Computed properties of Hf4SiC2S (P-6m2)

This crystal was derived from Ti4SiC2S (P-6m2) by replacing Ti by Hf.

r2SCAN: meta-GGA DFT (our DFT code), gave the structure
PBEsol: plane-wave DFT (our DFT code), relaxed for itself

Computing times, on virtual CPUs of a shared AMD EPYC server
Method | k-points | One run
r2SCAN (our DFT code) | 15×15×3 | 98 s on 1 CPU
PBEsol (our DFT code) | 15×15×3 | 54 s on 1 CPU
rSCAN (GPAW) | 15×15×3 | not given
HSE06 (our DFT code) | 12×12×3 | 45 s on 8 CPUs
One run is the wall time to compute the 8-atom cell from scratch, at fixed geometry with those k-points, plus any analysis of its bands, orbitals and charges, which differs between methods.

The formation energy's elemental references include diamond-cubic C and the S8 molecule. The resistivity is only the part that phonons cause in a perfect, ordered crystal, by the Boltzmann equation with harmonic phonons and no thermal expansion. In tests, half of 74 compounds measured 1.1 to 2 times r2SCAN's value, or 1.2 to 2.1 times PBEsol's, in part from their defects. A quarter measured more, carbides often several times as much, and a few about a third less than was computed. Spin-orbit coupling is left out, and can matter with Hf: in tests with Ta, W, Re, Ir and Pt, leaving it out put the resistivity 4 to 36% low. The mean over directions is the inverse of the mean conductivity, and is near a polycrystal's value.

data_Hf4SiC2S
_symmetry_space_group_name_H-M 'P-6m2'
_symmetry_Int_Tables_number 187
_cell_length_a 3.326
_cell_length_b 3.326
_cell_length_c 12.677
_cell_angle_alpha 90
_cell_angle_beta 90
_cell_angle_gamma 120
loop_
_atom_site_label
_atom_site_fract_x
_atom_site_fract_y
_atom_site_fract_z
C1 0.3333 0.6667 0.2607
Si1 0.6667 0.3333 0
S1 0 0 0.5
Hf1 0.6667 0.3333 0.3568
Hf2 0 0 0.1619

Formation energy (eV/atom): r2SCAN gives −1.188, PBEsol gives −1.144
Volume per atom (Å³): r2SCAN gives 15.18, PBEsol gives 14.83
Resistivity from phonons at 300 K (mean over directions), in μΩ cm: r2SCAN gives 53.5, PBEsol gives 39.6
Bulk modulus (GPa): PBEsol gives 179

It has no band gap in r2SCAN, and the states at the Fermi level are mainly Hf d. It has none in HSE06 either.

At 0 K, r2SCAN finds no imaginary vibration in a supercell of 400 atoms.